Computed properties of BaCa3Se4 (P4/mmm)

The starting structure is a calculated one from the Open Quantum Materials Database.

Our DFT code relaxed the cell in r2SCAN, with our DFT code's soft PAW datasets, plane waves to 500 eV, Gaussian smearing of 0.02 eV. That geometry also served for the hybrid HSE06 (VASP). A copy was also relaxed with PBEsol (our DFT code).

Computing times, on virtual CPUs of a shared Intel Xeon server
Method | k-points | One run
r2SCAN (our DFT code) | 6×6×2 | 3 min on 1 CPU
PBEsol (our DFT code) | 6×6×2 | 70 s on 1 CPU
HSE06 (VASP) | 3×3×1 | not given
DD-RSH-CAM (VASP) | 3×3×1 | not given
One run is the wall time to compute the 8-atom cell from scratch, at fixed geometry with those k-points, plus any analysis of its bands, orbitals and charges, which differs between methods. One run of DD-RSH-CAM (VASP) leaves out the run for its permittivity.

data_BaCa3Se4
_symmetry_space_group_name_H-M 'P4/mmm'
_symmetry_Int_Tables_number 123
_cell_length_a 4.371
_cell_length_b 4.371
_cell_length_c 12.226
_cell_angle_alpha 90
_cell_angle_beta 90
_cell_angle_gamma 90
loop_
_atom_site_label
_atom_site_fract_x
_atom_site_fract_y
_atom_site_fract_z
Ca1 0 0 0.5
Ca2 0.5 0.5 0.2592
Se1 0.5 0.5 0
Se2 0.5 0.5 0.5
Se3 0 0 0.2627
Ba1 0 0 0

Ba has 6 Se at 3.09 to 3.21 Å; Ca has 6 Se at 2.90 to 3.17 Å.

Property | Method and value
Band gap (eV) | r2SCAN gives 2.38, HSE06 gives 2.88, PBEsol gives 1.77
Formation energy (eV/atom) | r2SCAN gives −2.264, PBEsol gives −1.986
Volume per atom (Å³) | r2SCAN gives 29.20, PBEsol gives 28.16
Mean static permittivity | r2SCAN gives 14.7, PBEsol gives 15.9
Bulk modulus (GPa) | PBEsol gives 47
Harmonic-mean electron mass (m_e) | r2SCAN gives 0.417, PBEsol gives 0.390

In r2SCAN the gap is direct; the valence edge is mainly Se p; the conduction edge is mainly Ba d and Ca d. GLLB-SC in the program GPAW has no result, as it didn't converge within the allowed steps.

At 0 K, r2SCAN finds no imaginary vibration at the zone centre.